Relaxed structures: C15H10O2

Hydrostatic pressure was applied to C15H10O2. The atoms and the lattice relaxed at each pressure.

C15H10O2 (P-1), relaxed in rVV10 (our DFT code):
{"group": "P-1", "cell": {"a": 3.752, "b": 9.287, "c": 14.785, "alpha": 101.92, "beta": 96.16, "gamma": 91.21}, "sites": [["C", "2i", 0.0167, 0.9735, 0.2252], ["C", "2i", 0.0279, 0.9129, 0.6939], ["C", "2i", 0.033, 0.3537, 0.3883], ["C", "2i", 0.0551, 0.2362, 0.3039], ["C", "2i", 0.0677, 0.1769, 0.7739], ["C", "2i", 0.1428, 0.0129, 0.1476], ["C", "2i", 0.1651, 0.2759, 0.2229], ["C", "2i", 0.1674, 0.9579, 0.6172], ["C", "2i", 0.1944, 0.2153, 0.698], ["C", "2i", 0.2131, 0.1601, 0.1436], ["C", "2i", 0.245, 0.4243, 0.2161], ["C", "2i", 0.2463, 0.1039, 0.6192], ["C", "2i", 0.3339, 0.1977, 0.0627], ["C", "2i", 0.359, 0.4557, 0.1367], ["C", "2i", 0.4032, 0.3418, 0.0586], ["H", "2i", 0.0296, 0.2606, 0.8355], ["H", "2i", 0.1701, 0.4093, 0.5215], ["H", "2i", 0.1831, 0.9261, 0.0879], ["H", "2i", 0.2147, 0.8752, 0.5565], ["H", "2i", 0.2154, 0.5136, 0.2747], ["H", "2i", 0.2569, 0.3303, 0.6976], ["H", "2i", 0.3523, 0.1348, 0.5598], ["H", "2i", 0.3689, 0.1087, 0.0039], ["H", "2i", 0.4208, 0.5701, 0.1344], ["H", "2i", 0.4983, 0.3688, 0.9968], ["O", "2i", 0.1308, 0.5314, 0.6133], ["O", "2i", 0.208, 0.3268, 0.4661]]}

C15H10O2 (P-1), relaxed in optB86b-vdW (VASP):
{"group": "P-1", "cell": {"a": 3.693, "b": 9.335, "c": 14.798, "alpha": 102.27, "beta": 97.03, "gamma": 91.06}, "sites": [["C", "2i", 0.0199, 0.9768, 0.2264], ["C", "2i", 0.0257, 0.9095, 0.6931], ["C", "2i", 0.0368, 0.3559, 0.3894], ["C", "2i", 0.0573, 0.2388, 0.3049], ["C", "2i", 0.0642, 0.1728, 0.7731], ["C", "2i", 0.1474, 0.0152, 0.1492], ["C", "2i", 0.1663, 0.2775, 0.2241], ["C", "2i", 0.1678, 0.9534, 0.617], ["C", "2i", 0.1921, 0.2104, 0.6975], ["C", "2i", 0.2156, 0.1616, 0.1452], ["C", "2i", 0.2448, 0.425, 0.2172], ["C", "2i", 0.2464, 0.0987, 0.6192], ["C", "2i", 0.3354, 0.1979, 0.0643], ["C", "2i", 0.3576, 0.4552, 0.1378], ["C", "2i", 0.4023, 0.3411, 0.06], ["H", "2i", 0.025, 0.2567, 0.8348], ["H", "2i", 0.1709, 0.4125, 0.524], ["H", "2i", 0.1898, 0.9278, 0.0896], ["H", "2i", 0.2149, 0.5147, 0.2759], ["H", "2i", 0.2188, 0.8702, 0.5566], ["H", "2i", 0.2553, 0.3251, 0.6973], ["H", "2i", 0.356, 0.1292, 0.5602], ["H", "2i", 0.3714, 0.1082, 0.0057], ["H", "2i", 0.4186, 0.5694, 0.1353], ["H", "2i", 0.4974, 0.3673, 0.998], ["O", "2i", 0.1287, 0.529, 0.6129], ["O", "2i", 0.2118, 0.3298, 0.4677]]}

C15H10O2 (P-1), relaxed in BEEF-vdW (VASP):
{"group": "P-1", "cell": {"a": 4.058, "b": 9.459, "c": 15.148, "alpha": 102.08, "beta": 92.92, "gamma": 91.01}, "sites": [["C", "2i", 0.0111, 0.9809, 0.2276], ["C", "2i", 0.0302, 0.9077, 0.6926], ["C", "2i", 0.0308, 0.3532, 0.3885], ["C", "2i", 0.0549, 0.2376, 0.3054], ["C", "2i", 0.0721, 0.166, 0.7713], ["C", "2i", 0.1315, 0.0189, 0.1507], ["C", "2i", 0.1653, 0.276, 0.226], ["C", "2i", 0.1668, 0.9509, 0.6169], ["C", "2i", 0.1954, 0.2028, 0.6964], ["C", "2i", 0.2051, 0.1626, 0.1472], ["C", "2i", 0.2457, 0.0932, 0.6188], ["C", "2i", 0.2506, 0.4207, 0.2198], ["C", "2i", 0.3208, 0.199, 0.0672], ["C", "2i", 0.3598, 0.4511, 0.1413], ["C", "2i", 0.3946, 0.3396, 0.0637], ["H", "2i", 0.036, 0.248, 0.8317], ["H", "2i", 0.1663, 0.4066, 0.515], ["H", "2i", 0.1664, 0.9342, 0.0917], ["H", "2i", 0.2115, 0.8701, 0.5572], ["H", "2i", 0.2291, 0.5078, 0.2777], ["H", "2i", 0.2568, 0.3145, 0.6958], ["H", "2i", 0.3489, 0.1228, 0.5604], ["H", "2i", 0.3491, 0.1125, 0.0089], ["H", "2i", 0.4237, 0.562, 0.139], ["H", "2i", 0.4845, 0.3654, 0.0027], ["O", "2i", 0.1267, 0.5352, 0.6098], ["O", "2i", 0.1987, 0.3269, 0.4614]]}

C15H10O2 (P-1), relaxed in r2SCAN+D3(BJ)-ATM (our DFT code):
{"group": "P-1", "cell": {"a": 3.781, "b": 9.316, "c": 14.786, "alpha": 102.38, "beta": 96.33, "gamma": 91.45}, "sites": [["C", "2i", 0.0172, 0.9765, 0.2262], ["C", "2i", 0.0273, 0.9103, 0.6933], ["C", "2i", 0.033, 0.3548, 0.3894], ["C", "2i", 0.0551, 0.2377, 0.305], ["C", "2i", 0.0669, 0.1728, 0.7734], ["C", "2i", 0.1423, 0.0152, 0.1492], ["C", "2i", 0.1647, 0.2766, 0.2248], ["C", "2i", 0.1663, 0.9545, 0.6174], ["C", "2i", 0.1931, 0.2105, 0.6982], ["C", "2i", 0.2125, 0.1612, 0.1458], ["C", "2i", 0.2452, 0.4238, 0.2185], ["C", "2i", 0.2453, 0.0993, 0.6198], ["C", "2i", 0.3334, 0.1979, 0.0656], ["C", "2i", 0.3597, 0.4543, 0.1399], ["C", "2i", 0.4037, 0.3407, 0.0621], ["H", "2i", 0.0286, 0.2561, 0.8346], ["H", "2i", 0.1661, 0.4109, 0.5214], ["H", "2i", 0.1828, 0.9287, 0.0898], ["H", "2i", 0.2143, 0.8721, 0.5571], ["H", "2i", 0.2156, 0.5127, 0.2769], ["H", "2i", 0.2558, 0.3245, 0.6982], ["H", "2i", 0.3517, 0.1295, 0.5611], ["H", "2i", 0.368, 0.1091, 0.0072], ["H", "2i", 0.4224, 0.5676, 0.138], ["H", "2i", 0.4996, 0.3672, 0.001], ["O", "2i", 0.127, 0.532, 0.6121], ["O", "2i", 0.2029, 0.329, 0.4665]]}

C15H10O2 (P-1), relaxed in HSE06+D3(BJ) (our DFT code):
{"group": "P-1", "cell": {"a": 3.809, "b": 9.293, "c": 14.749, "alpha": 102.38, "beta": 95.64, "gamma": 91.36}, "sites": [["C", "2i", 0.0129, 0.9762, 0.2257], ["C", "2i", 0.0298, 0.354, 0.3894], ["C", "2i", 0.0316, 0.9109, 0.6938], ["C", "2i", 0.0515, 0.2367, 0.3046], ["C", "2i", 0.0704, 0.1733, 0.7738], ["C", "2i", 0.1383, 0.0147, 0.1486], ["C", "2i", 0.1628, 0.2755, 0.2245], ["C", "2i", 0.1699, 0.9552, 0.6174], ["C", "2i", 0.196, 0.2109, 0.6986], ["C", "2i", 0.2101, 0.1605, 0.1454], ["C", "2i", 0.244, 0.4229, 0.2182], ["C", "2i", 0.2482, 0.0996, 0.6198], ["C", "2i", 0.3319, 0.1973, 0.0649], ["C", "2i", 0.3588, 0.4534, 0.1396], ["C", "2i", 0.4032, 0.3397, 0.0616], ["H", "2i", 0.0315, 0.2567, 0.8353], ["H", "2i", 0.1627, 0.4092, 0.5207], ["H", "2i", 0.178, 0.9282, 0.0888], ["H", "2i", 0.2138, 0.5118, 0.2769], ["H", "2i", 0.2162, 0.8729, 0.5566], ["H", "2i", 0.2575, 0.3251, 0.6985], ["H", "2i", 0.353, 0.13, 0.5607], ["H", "2i", 0.3658, 0.1085, 0.0061], ["H", "2i", 0.4211, 0.5669, 0.1377], ["H", "2i", 0.4991, 0.3663, 0.0002], ["O", "2i", 0.1264, 0.5325, 0.6116], ["O", "2i", 0.1959, 0.3275, 0.4656]]}

C15H10O2 (P-1), relaxed in LDA (CP2K):
{"group": "P-1", "cell": {"a": 3.635, "b": 9.13, "c": 14.453, "alpha": 77.21, "beta": 82.91, "gamma": 88.76}, "sites": [["C", "2i", 0.0005, 0.9861, 0.1468], ["C", "2i", 0.0256, 0.5706, 0.2169], ["C", "2i", 0.0596, 0.2798, 0.7767], ["C", "2i", 0.0729, 0.8374, 0.1433], ["C", "2i", 0.2059, 0.9743, 0.7752], ["C", "2i", 0.2251, 0.5393, 0.1373], ["C", "2i", 0.2516, 0.2401, 0.6951], ["C", "2i", 0.2786, 0.8003, 0.0621], ["C", "2i", 0.29, 0.8224, 0.7753], ["C", "2i", 0.3337, 0.0891, 0.6933], ["C", "2i", 0.3523, 0.6547, 0.0585], ["C", "2i", 0.3576, 0.3575, 0.6092], ["C", "2i", 0.374, 0.1039, 0.3812], ["C", "2i", 0.4499, 0.956, 0.3838], ["C", "2i", 0.4945, 0.7835, 0.6989], ["H", "2i", 0.0698, 0.5208, 0.7232], ["H", "2i", 0.1042, 0.0751, 0.0856], ["H", "2i", 0.1876, 0.7369, 0.8385], ["H", "2i", 0.2077, 0.1354, 0.442], ["H", "2i", 0.2902, 0.4223, 0.136], ["H", "2i", 0.3405, 0.8712, 0.4462], ["H", "2i", 0.3759, 0.8919, 0.0021], ["H", "2i", 0.3779, 0.4219, 0.4671], ["H", "2i", 0.4424, 0.3342, 0.3007], ["H", "2i", 0.4845, 0.3726, 0.0041], ["O", "2i", 0.2759, 0.3325, 0.5293], ["O", "2i", 0.4842, 0.5239, 0.386]]}

C15H10O2 (P-1), at 0.5 GPa, relaxed in LDA (CP2K):
{"group": "P-1", "cell": {"a": 3.572, "b": 9.077, "c": 14.339, "alpha": 77.44, "beta": 83.65, "gamma": 89.12}, "sites": [["C", "2i", 0.0031, 0.9873, 0.1462], ["C", "2i", 0.0245, 0.5697, 0.2156], ["C", "2i", 0.0585, 0.2799, 0.7775], ["C", "2i", 0.0744, 0.838, 0.1423], ["C", "2i", 0.2048, 0.9731, 0.7755], ["C", "2i", 0.2233, 0.5384, 0.1355], ["C", "2i", 0.2497, 0.2401, 0.6954], ["C", "2i", 0.2793, 0.8006, 0.0607], ["C", "2i", 0.2909, 0.8207, 0.7754], ["C", "2i", 0.3326, 0.0886, 0.6934], ["C", "2i", 0.3504, 0.6543, 0.0565], ["C", "2i", 0.3539, 0.3577, 0.6094], ["C", "2i", 0.3725, 0.1047, 0.3817], ["C", "2i", 0.4502, 0.9563, 0.3841], ["C", "2i", 0.497, 0.782, 0.6987], ["H", "2i", 0.0711, 0.5221, 0.7243], ["H", "2i", 0.1079, 0.0769, 0.0852], ["H", "2i", 0.1893, 0.7348, 0.8389], ["H", "2i", 0.2044, 0.1362, 0.4425], ["H", "2i", 0.2878, 0.4209, 0.134], ["H", "2i", 0.3403, 0.8709, 0.4465], ["H", "2i", 0.3716, 0.4217, 0.4666], ["H", "2i", 0.3772, 0.8928, 0.0006], ["H", "2i", 0.4378, 0.336, 0.3009], ["H", "2i", 0.4871, 0.373, 0.0064], ["O", "2i", 0.2655, 0.3327, 0.5291], ["O", "2i", 0.4823, 0.5232, 0.3856]]}

C15H10O2 (P-1), at 1 GPa, relaxed in r2SCAN+D3(BJ) (our DFT code):
{"group": "P-1", "cell": {"a": 3.631, "b": 9.154, "c": 14.497, "alpha": 77.8, "beta": 83.49, "gamma": 88.86}, "sites": [["C", "2i", 0.0002, 0.9881, 0.1474], ["C", "2i", 0.0225, 0.573, 0.2146], ["C", "2i", 0.0592, 0.2773, 0.7779], ["C", "2i", 0.0712, 0.8398, 0.1429], ["C", "2i", 0.2063, 0.9725, 0.7748], ["C", "2i", 0.2134, 0.5417, 0.1345], ["C", "2i", 0.2464, 0.2374, 0.6962], ["C", "2i", 0.2719, 0.802, 0.0614], ["C", "2i", 0.2953, 0.8211, 0.7742], ["C", "2i", 0.3311, 0.0872, 0.6937], ["C", "2i", 0.3389, 0.6567, 0.0565], ["C", "2i", 0.3505, 0.3556, 0.611], ["C", "2i", 0.3714, 0.1044, 0.3812], ["C", "2i", 0.4515, 0.9575, 0.3834], ["C", "2i", 0.4998, 0.783, 0.698], ["H", "2i", 0.068, 0.5169, 0.7266], ["H", "2i", 0.1034, 0.076, 0.0881], ["H", "2i", 0.1975, 0.7368, 0.8361], ["H", "2i", 0.2024, 0.135, 0.4405], ["H", "2i", 0.2742, 0.4263, 0.1321], ["H", "2i", 0.3424, 0.8738, 0.444], ["H", "2i", 0.3454, 0.4117, 0.4761], ["H", "2i", 0.3692, 0.8919, 0.003], ["H", "2i", 0.4328, 0.3326, 0.3021], ["H", "2i", 0.4951, 0.6296, 0.9943], ["O", "2i", 0.2473, 0.3295, 0.5319], ["O", "2i", 0.4828, 0.5295, 0.3863]]}

C15H10O2 (P-1), at 1 GPa, relaxed in rVV10 (our DFT code):
{"group": "P-1", "cell": {"a": 3.635, "b": 9.177, "c": 14.613, "alpha": 78.01, "beta": 82.92, "gamma": 88.97}, "sites": [["C", "2i", 0.0008, 0.0094, 0.8535], ["C", "2i", 0.0236, 0.5747, 0.2136], ["C", "2i", 0.0595, 0.2752, 0.7789], ["C", "2i", 0.0714, 0.842, 0.1417], ["C", "2i", 0.2086, 0.9697, 0.7754], ["C", "2i", 0.216, 0.5429, 0.1332], ["C", "2i", 0.2486, 0.2352, 0.6968], ["C", "2i", 0.2733, 0.8038, 0.0599], ["C", "2i", 0.2969, 0.8179, 0.7743], ["C", "2i", 0.3345, 0.0846, 0.6941], ["C", "2i", 0.3414, 0.6581, 0.0549], ["C", "2i", 0.3534, 0.3536, 0.6118], ["C", "2i", 0.3675, 0.1077, 0.3816], ["C", "2i", 0.4472, 0.9603, 0.3834], ["C", "2i", 0.4977, 0.2206, 0.3023], ["H", "2i", 0.0665, 0.5155, 0.7276], ["H", "2i", 0.1022, 0.0787, 0.087], ["H", "2i", 0.1978, 0.7332, 0.8363], ["H", "2i", 0.1991, 0.1387, 0.4414], ["H", "2i", 0.2776, 0.4271, 0.1305], ["H", "2i", 0.3381, 0.8765, 0.4443], ["H", "2i", 0.3444, 0.4098, 0.4768], ["H", "2i", 0.3704, 0.8938, 0.0011], ["H", "2i", 0.4318, 0.3365, 0.3028], ["H", "2i", 0.4982, 0.6309, 0.9924], ["O", "2i", 0.2478, 0.3267, 0.5328], ["O", "2i", 0.4788, 0.5302, 0.3858]]}

C15H10O2 (P-1), at 1 GPa, relaxed in BEEF-vdW (VASP):
{"group": "P-1", "cell": {"a": 3.857, "b": 9.37, "c": 14.864, "alpha": 101.88, "beta": 95.39, "gamma": 91.66}, "sites": [["C", "2i", 0.0132, 0.9775, 0.2267], ["C", "2i", 0.0312, 0.9099, 0.6934], ["C", "2i", 0.0323, 0.354, 0.388], ["C", "2i", 0.0524, 0.2375, 0.3041], ["C", "2i", 0.0715, 0.1712, 0.7723], ["C", "2i", 0.139, 0.0161, 0.1495], ["C", "2i", 0.1602, 0.2765, 0.2234], ["C", "2i", 0.1717, 0.9541, 0.6173], ["C", "2i", 0.1987, 0.2089, 0.6969], ["C", "2i", 0.2072, 0.1616, 0.1449], ["C", "2i", 0.237, 0.4232, 0.2157], ["C", "2i", 0.2519, 0.0983, 0.6192], ["C", "2i", 0.3236, 0.1984, 0.064], ["C", "2i", 0.3437, 0.4539, 0.1361], ["C", "2i", 0.3872, 0.3408, 0.0589], ["H", "2i", 0.0337, 0.2537, 0.8329], ["H", "2i", 0.17, 0.4078, 0.5188], ["H", "2i", 0.1803, 0.9304, 0.0909], ["H", "2i", 0.2093, 0.5114, 0.2735], ["H", "2i", 0.2205, 0.8726, 0.5577], ["H", "2i", 0.2621, 0.3218, 0.6963], ["H", "2i", 0.3599, 0.1287, 0.5608], ["H", "2i", 0.3599, 0.1107, 0.0062], ["H", "2i", 0.3997, 0.5665, 0.1328], ["H", "2i", 0.4771, 0.367, 0.9972], ["O", "2i", 0.1267, 0.5328, 0.6126], ["O", "2i", 0.2051, 0.3277, 0.4645]]}

C15H10O2 (P-1), at 1 GPa, relaxed in r2SCAN+D3(BJ)-ATM (our DFT code):
{"group": "P-1", "cell": {"a": 3.649, "b": 9.18, "c": 14.539, "alpha": 77.74, "beta": 83.39, "gamma": 88.78}, "sites": [["C", "2i", 0.0008, 0.0128, 0.8521], ["C", "2i", 0.0223, 0.5731, 0.2151], ["C", "2i", 0.0595, 0.2776, 0.7775], ["C", "2i", 0.0703, 0.8392, 0.1434], ["C", "2i", 0.2063, 0.9736, 0.7745], ["C", "2i", 0.2127, 0.5419, 0.1351], ["C", "2i", 0.2466, 0.2379, 0.696], ["C", "2i", 0.2708, 0.8016, 0.0622], ["C", "2i", 0.2951, 0.8225, 0.7739], ["C", "2i", 0.3309, 0.088, 0.6935], ["C", "2i", 0.3379, 0.6568, 0.0573], ["C", "2i", 0.3505, 0.3559, 0.6109], ["C", "2i", 0.3721, 0.1031, 0.3811], ["C", "2i", 0.4519, 0.9565, 0.3833], ["C", "2i", 0.4992, 0.7845, 0.698], ["H", "2i", 0.0681, 0.5167, 0.7264], ["H", "2i", 0.1021, 0.0748, 0.0886], ["H", "2i", 0.1973, 0.7385, 0.8358], ["H", "2i", 0.2036, 0.1337, 0.4402], ["H", "2i", 0.2732, 0.4268, 0.1325], ["H", "2i", 0.3431, 0.8731, 0.4438], ["H", "2i", 0.3461, 0.4118, 0.4763], ["H", "2i", 0.3678, 0.8914, 0.0039], ["H", "2i", 0.4336, 0.3308, 0.302], ["H", "2i", 0.4937, 0.6297, 0.9953], ["O", "2i", 0.2489, 0.3299, 0.5321], ["O", "2i", 0.4841, 0.5295, 0.3864]]}

C15H10O2 (P-1), at 1 GPa, relaxed in HSE06+D3(BJ) (our DFT code):
{"group": "P-1", "cell": {"a": 3.663, "b": 9.162, "c": 14.528, "alpha": 101.98, "beta": 97.19, "gamma": 91.02}, "sites": [["C", "2i", 0.0164, 0.9734, 0.2246], ["C", "2i", 0.0277, 0.9125, 0.6944], ["C", "2i", 0.0353, 0.3551, 0.3889], ["C", "2i", 0.0545, 0.2369, 0.3033], ["C", "2i", 0.07, 0.1779, 0.7748], ["C", "2i", 0.1448, 0.0124, 0.1468], ["C", "2i", 0.1619, 0.2765, 0.222], ["C", "2i", 0.1682, 0.9571, 0.6172], ["C", "2i", 0.1979, 0.2158, 0.6988], ["C", "2i", 0.2124, 0.1601, 0.1426], ["C", "2i", 0.2369, 0.4258, 0.2147], ["C", "2i", 0.2487, 0.1033, 0.6194], ["C", "2i", 0.3321, 0.1976, 0.0611], ["C", "2i", 0.3471, 0.457, 0.1346], ["C", "2i", 0.395, 0.342, 0.0564], ["H", "2i", 0.0327, 0.2622, 0.8368], ["H", "2i", 0.1732, 0.4098, 0.5229], ["H", "2i", 0.1875, 0.9247, 0.0871], ["H", "2i", 0.2049, 0.5158, 0.2735], ["H", "2i", 0.2161, 0.8738, 0.5562], ["H", "2i", 0.2631, 0.3312, 0.6986], ["H", "2i", 0.3568, 0.1339, 0.5598], ["H", "2i", 0.3702, 0.1078, 0.0023], ["H", "2i", 0.4045, 0.5722, 0.1321], ["H", "2i", 0.4885, 0.369, 0.994], ["O", "2i", 0.1291, 0.5299, 0.6132], ["O", "2i", 0.2116, 0.3282, 0.467]]}

C15H10O2 (P-1), at 1 GPa, relaxed in LDA (CP2K):
{"group": "P-1", "cell": {"a": 3.527, "b": 9.036, "c": 14.222, "alpha": 77.55, "beta": 84.49, "gamma": 89.11}, "sites": [["C", "2i", 0.0047, 0.9884, 0.1463], ["C", "2i", 0.0184, 0.5691, 0.2141], ["C", "2i", 0.061, 0.2799, 0.7784], ["C", "2i", 0.0741, 0.8385, 0.1418], ["C", "2i", 0.2056, 0.972, 0.7754], ["C", "2i", 0.2142, 0.5377, 0.1333], ["C", "2i", 0.2498, 0.2399, 0.6958], ["C", "2i", 0.2782, 0.801, 0.0598], ["C", "2i", 0.2941, 0.8191, 0.7753], ["C", "2i", 0.3323, 0.0879, 0.6933], ["C", "2i", 0.3446, 0.654, 0.0548], ["C", "2i", 0.3524, 0.358, 0.6094], ["C", "2i", 0.3695, 0.1058, 0.382], ["C", "2i", 0.4491, 0.9569, 0.3844], ["C", "2i", 0.4983, 0.2195, 0.3015], ["H", "2i", 0.0795, 0.5231, 0.7261], ["H", "2i", 0.1113, 0.0784, 0.0855], ["H", "2i", 0.1936, 0.7327, 0.8389], ["H", "2i", 0.1998, 0.1373, 0.4429], ["H", "2i", 0.2747, 0.4194, 0.1313], ["H", "2i", 0.339, 0.8709, 0.4467], ["H", "2i", 0.3691, 0.4224, 0.4655], ["H", "2i", 0.3792, 0.8935, 0], ["H", "2i", 0.4305, 0.3379, 0.3011], ["H", "2i", 0.4941, 0.3734, 0.0085], ["O", "2i", 0.2597, 0.3332, 0.5284], ["O", "2i", 0.4803, 0.5228, 0.385]]}

C15H10O2 (P-1), at 2 GPa, relaxed in r2SCAN+D3(BJ) (our DFT code) (doubtful):
{"group": "P-1", "cell": {"a": 3.548, "b": 9.069, "c": 14.304, "alpha": 78.01, "beta": 84.7, "gamma": 89.04}, "sites": [["C", "2i", 0.003, 0.9901, 0.1469], ["C", "2i", 0.0162, 0.5716, 0.2124], ["C", "2i", 0.0608, 0.2775, 0.7792], ["C", "2i", 0.0717, 0.8405, 0.1417], ["C", "2i", 0.2041, 0.54, 0.1314], ["C", "2i", 0.2063, 0.9704, 0.7751], ["C", "2i", 0.2453, 0.2373, 0.6966], ["C", "2i", 0.2715, 0.8024, 0.0595], ["C", "2i", 0.2984, 0.818, 0.7743], ["C", "2i", 0.3305, 0.086, 0.6936], ["C", "2i", 0.332, 0.6559, 0.0535], ["C", "2i", 0.3471, 0.3562, 0.611], ["C", "2i", 0.3683, 0.1066, 0.3819], ["C", "2i", 0.4509, 0.9586, 0.3839], ["C", "2i", 0.4951, 0.2201, 0.3022], ["H", "2i", 0.0759, 0.519, 0.7289], ["H", "2i", 0.1088, 0.0789, 0.0878], ["H", "2i", 0.1971, 0.1373, 0.4413], ["H", "2i", 0.2022, 0.733, 0.8367], ["H", "2i", 0.2612, 0.4235, 0.1284], ["H", "2i", 0.34, 0.412, 0.4745], ["H", "2i", 0.3415, 0.874, 0.4446], ["H", "2i", 0.3721, 0.8931, 0.0013], ["H", "2i", 0.4245, 0.3364, 0.3023], ["H", "2i", 0.4865, 0.6285, 0.9907], ["O", "2i", 0.2379, 0.3299, 0.5308], ["O", "2i", 0.4823, 0.5278, 0.3856]]}

C15H10O2 (P-1), at 2 GPa, relaxed in optB86b-vdW (VASP):
{"group": "P-1", "cell": {"a": 3.509, "b": 9.121, "c": 14.33, "alpha": 77.99, "beta": 85.45, "gamma": 89.24}, "sites": [["C", "2i", 0.0036, 0.9902, 0.1476], ["C", "2i", 0.0121, 0.572, 0.2118], ["C", "2i", 0.0628, 0.2775, 0.7794], ["C", "2i", 0.0714, 0.8408, 0.142], ["C", "2i", 0.1991, 0.5408, 0.1304], ["C", "2i", 0.2087, 0.9708, 0.7746], ["C", "2i", 0.2467, 0.2379, 0.6965], ["C", "2i", 0.2711, 0.8035, 0.0596], ["C", "2i", 0.3012, 0.8186, 0.7738], ["C", "2i", 0.3288, 0.657, 0.0528], ["C", "2i", 0.3327, 0.0867, 0.6933], ["C", "2i", 0.3462, 0.3567, 0.611], ["C", "2i", 0.3634, 0.1053, 0.3823], ["C", "2i", 0.4462, 0.9573, 0.3842], ["C", "2i", 0.4906, 0.2191, 0.3028], ["H", "2i", 0.0815, 0.5193, 0.7295], ["H", "2i", 0.1113, 0.0799, 0.0886], ["H", "2i", 0.1896, 0.1361, 0.4418], ["H", "2i", 0.2045, 0.7331, 0.8365], ["H", "2i", 0.254, 0.4239, 0.1267], ["H", "2i", 0.335, 0.8721, 0.4449], ["H", "2i", 0.3407, 0.4132, 0.4723], ["H", "2i", 0.3743, 0.8947, 0.0014], ["H", "2i", 0.419, 0.3357, 0.303], ["H", "2i", 0.4837, 0.6301, 0.9895], ["O", "2i", 0.2352, 0.3304, 0.5298], ["O", "2i", 0.4814, 0.5259, 0.3849]]}

C15H10O2 (P-1), at 2 GPa, relaxed in BEEF-vdW (VASP):
{"group": "P-1", "cell": {"a": 3.717, "b": 9.276, "c": 14.7, "alpha": 101.64, "beta": 97.18, "gamma": 91.37}, "sites": [["C", "2i", 0.0143, 0.9752, 0.2265], ["C", "2i", 0.03, 0.911, 0.6934], ["C", "2i", 0.0368, 0.355, 0.3879], ["C", "2i", 0.0538, 0.2376, 0.3036], ["C", "2i", 0.0747, 0.1745, 0.7725], ["C", "2i", 0.1434, 0.0138, 0.1491], ["C", "2i", 0.1572, 0.2766, 0.2219], ["C", "2i", 0.1724, 0.955, 0.617], ["C", "2i", 0.205, 0.212, 0.6969], ["C", "2i", 0.2078, 0.1605, 0.1437], ["C", "2i", 0.2264, 0.4246, 0.213], ["C", "2i", 0.2559, 0.1004, 0.6188], ["C", "2i", 0.3221, 0.1974, 0.062], ["C", "2i", 0.3285, 0.4554, 0.1323], ["C", "2i", 0.3761, 0.3411, 0.0555], ["H", "2i", 0.0389, 0.2578, 0.8335], ["H", "2i", 0.1779, 0.4083, 0.5212], ["H", "2i", 0.1879, 0.927, 0.0909], ["H", "2i", 0.196, 0.5138, 0.2706], ["H", "2i", 0.2216, 0.8726, 0.5573], ["H", "2i", 0.2727, 0.3256, 0.6963], ["H", "2i", 0.3629, 0.1088, 0.0046], ["H", "2i", 0.3674, 0.1306, 0.5604], ["H", "2i", 0.378, 0.569, 0.1281], ["H", "2i", 0.4629, 0.3672, 0.993], ["O", "2i", 0.1275, 0.5304, 0.614], ["O", "2i", 0.2179, 0.3283, 0.4665]]}

C15H10O2 (P-1), at 2 GPa, relaxed in r2SCAN+D3(BJ)-ATM (our DFT code):
{"group": "P-1", "cell": {"a": 3.563, "b": 9.082, "c": 14.32, "alpha": 77.99, "beta": 84.7, "gamma": 88.95}, "sites": [["C", "2i", 0.0024, 0.9892, 0.1472], ["C", "2i", 0.0153, 0.5712, 0.2125], ["C", "2i", 0.0615, 0.2781, 0.7791], ["C", "2i", 0.0713, 0.8399, 0.142], ["C", "2i", 0.2019, 0.5396, 0.1315], ["C", "2i", 0.2061, 0.9712, 0.7749], ["C", "2i", 0.2452, 0.2379, 0.6966], ["C", "2i", 0.2701, 0.8018, 0.0599], ["C", "2i", 0.2986, 0.819, 0.7742], ["C", "2i", 0.33, 0.6555, 0.0538], ["C", "2i", 0.3303, 0.0868, 0.6937], ["C", "2i", 0.3464, 0.3567, 0.611], ["C", "2i", 0.3688, 0.1056, 0.3817], ["C", "2i", 0.4516, 0.9579, 0.3838], ["C", "2i", 0.4954, 0.2191, 0.3022], ["H", "2i", 0.0769, 0.5193, 0.729], ["H", "2i", 0.1079, 0.0778, 0.0882], ["H", "2i", 0.1975, 0.1362, 0.441], ["H", "2i", 0.2028, 0.7341, 0.8365], ["H", "2i", 0.2578, 0.4233, 0.1283], ["H", "2i", 0.3402, 0.4124, 0.4746], ["H", "2i", 0.3424, 0.8735, 0.4444], ["H", "2i", 0.371, 0.8924, 0.0019], ["H", "2i", 0.4246, 0.3352, 0.3022], ["H", "2i", 0.4836, 0.6281, 0.991], ["O", "2i", 0.2382, 0.3305, 0.5309], ["O", "2i", 0.4836, 0.5277, 0.3855]]}

C15H10O2 (P-1), at 2 GPa, relaxed in HSE06+D3(BJ) (our DFT code):
{"group": "P-1", "cell": {"a": 3.572, "b": 9.069, "c": 14.308, "alpha": 78.03, "beta": 84.12, "gamma": 89.19}, "sites": [["C", "2i", 0.0013, 0.9896, 0.1463], ["C", "2i", 0.0149, 0.5723, 0.2122], ["C", "2i", 0.0617, 0.2769, 0.7795], ["C", "2i", 0.0708, 0.8405, 0.1413], ["C", "2i", 0.2015, 0.5407, 0.1313], ["C", "2i", 0.2077, 0.9711, 0.7757], ["C", "2i", 0.2475, 0.2369, 0.6972], ["C", "2i", 0.2709, 0.8025, 0.059], ["C", "2i", 0.2985, 0.8188, 0.7751], ["C", "2i", 0.3309, 0.6566, 0.0531], ["C", "2i", 0.3326, 0.0862, 0.6944], ["C", "2i", 0.3501, 0.3558, 0.6112], ["C", "2i", 0.3677, 0.1058, 0.3813], ["C", "2i", 0.4489, 0.9585, 0.3834], ["C", "2i", 0.4958, 0.2192, 0.3014], ["H", "2i", 0.078, 0.5184, 0.729], ["H", "2i", 0.1065, 0.0782, 0.0868], ["H", "2i", 0.1976, 0.1366, 0.441], ["H", "2i", 0.2013, 0.7338, 0.8375], ["H", "2i", 0.2565, 0.4244, 0.128], ["H", "2i", 0.3398, 0.8743, 0.4444], ["H", "2i", 0.3434, 0.4104, 0.4754], ["H", "2i", 0.3717, 0.893, 0.0006], ["H", "2i", 0.4266, 0.3355, 0.3014], ["H", "2i", 0.4843, 0.6293, 0.9901], ["O", "2i", 0.245, 0.3288, 0.5318], ["O", "2i", 0.4828, 0.5283, 0.3858]]}
